Relaxed structures: Ta2WCo9

Films of Ta2WCo9 with (0001) faces were cut to different thicknesses. Each has the bulk's composition, and bare surfaces. Indices refer to the conventional cell of the ordered crystal (P-3m1). On the cubic axes of the simpler crystal in which Ta and W aren't told apart, (0001) is of the type {111}. The in-plane lattice was held at the bulk's, and all atoms relaxed.

Ta2WCo9 (P-3m1), relaxed in PBEsol:
{"group": "P-3m1", "cell": {"a": 5.056, "c": 6.193}, "sites": [["Co", "3e", 0, 0.5, 0], ["Co", "6i", 0.1652, 0.3304, 0.3294], ["Ta", "2d", "1/3", "2/3", 0.6643], ["W", "1a", 0, 0, 0]]}

The (0001) surface of Ta2WCo9 (P-3m1), 6.2 Å film, spin-polarized, relaxed in PBEsol:
12
Lattice="5.0559 0 0 -2.5279 4.3785 0 0 0 17.1579" pbc="T T F"
Ta 2.528 1.46 6.546
Co 0 1.464 6.577
Co -1.26 3.646 6.577
Co 1.26 3.646 6.577
W 0 0 8.579
Co 2.528 0 8.579
Co -1.264 2.189 8.579
Co 1.264 2.189 8.579
Co 1.268 0.732 10.581
Co 3.788 0.732 10.581
Ta 0 2.919 10.611
Co 2.528 2.914 10.581

The (0001) surface of Ta2WCo9 (P-3m1), 12.4 Å film, relaxed in PBEsol:
24
Lattice="5.0559 0 0 -2.5279 4.3785 0 0 0 23.3511" pbc="T T F"
Co 0 1.456 6.592
Ta 2.528 1.46 6.555
Co -1.267 3.65 6.592
Co 1.267 3.65 6.592
W 0 0 8.529
Co 2.528 0.015 8.589
Co 1.277 2.182 8.589
Co 3.779 2.182 8.589
Co 1.249 0.721 10.622
Co 3.807 0.721 10.622
Co 2.528 2.936 10.622
Ta 0 2.919 10.675
Co 0 1.442 12.729
Ta 2.528 1.46 12.676
Co -1.279 3.657 12.729
Co 1.279 3.657 12.729
W 0 0 14.823
Co -1.251 2.197 14.762
Co 1.251 2.197 14.762
Co 0 4.364 14.762
Co 1.261 0.728 16.759
Co 3.795 0.728 16.759
Ta 0 2.919 16.796
Co 2.528 2.922 16.759

The (0001) surface of Ta2WCo9 (P-3m1), 18.6 Å film, relaxed in PBEsol:
36
Lattice="5.0559 0 0 -2.5279 4.3785 0 0 0 29.5442" pbc="T T F"
Co 0 1.456 6.592
Ta 2.528 1.46 6.554
Co -1.267 3.651 6.592
Co 1.267 3.651 6.592
W 0 0 8.528
Co 2.528 0.014 8.589
Co 1.276 2.182 8.589
Co 3.779 2.182 8.589
Co 1.249 0.721 10.624
Co 3.807 0.721 10.624
Co 2.528 2.936 10.624
Ta 0 2.919 10.667
Co 0 1.447 12.733
Ta 2.528 1.46 12.687
Co -1.275 3.655 12.733
Co 1.275 3.655 12.733
W 0 0 14.772
Co 2.528 0 14.772
Co -1.264 2.189 14.772
Co 1.264 2.189 14.772
Co 1.253 0.723 16.812
Co 3.803 0.723 16.812
Co 2.528 2.932 16.812
Ta 0 2.919 16.857
Co 0 1.443 18.921
Ta 2.528 1.46 18.877
Co -1.279 3.657 18.921
Co 1.279 3.657 18.921
W 0 0 21.016
Co -1.251 2.196 20.956
Co 1.251 2.196 20.956
Co 0 4.364 20.956
Co 1.261 0.728 22.952
Co 3.795 0.728 22.952
Ta 0 2.919 22.99
Co 2.528 2.923 22.952
